Relaxed structures: HfZrN2

In HfZrN2, every Hf atom was replaced by Ti or Nb. Each began in the structure of HfZrN2, and the atoms and the lattice relaxed within its symmetry.

TiZrN2 (P-6m2), spin-polarized, relaxed in PBEsol (Quantum ESPRESSO):
{"group": "P-6m2", "cell": {"a": 2.995, "c": 5.571}, "sites": [["N", "2h", "1/3", "2/3", 0.2649], ["Ti", "1f", "2/3", "1/3", 0.5], ["Zr", "1e", "2/3", "1/3", 0]]}

NbZrN2 (P-6m2), relaxed in PBEsol (Quantum ESPRESSO):
{"group": "P-6m2", "cell": {"a": 3.008, "c": 5.756}, "sites": [["N", "2h", "1/3", "2/3", 0.2616], ["Nb", "1f", "2/3", "1/3", 0.5], ["Zr", "1e", "2/3", "1/3", 0]]}

TiZrN2 (P-6m2), held on the lattice of HfZrN2, spin-polarized, relaxed in PBEsol (Quantum ESPRESSO):
{"group": "P-6m2", "cell": {"a": 3.082, "c": 5.774}, "sites": [["N", "2h", "1/3", "2/3", 0.2635], ["Ti", "1f", "2/3", "1/3", 0.5], ["Zr", "1e", "2/3", "1/3", 0]]}
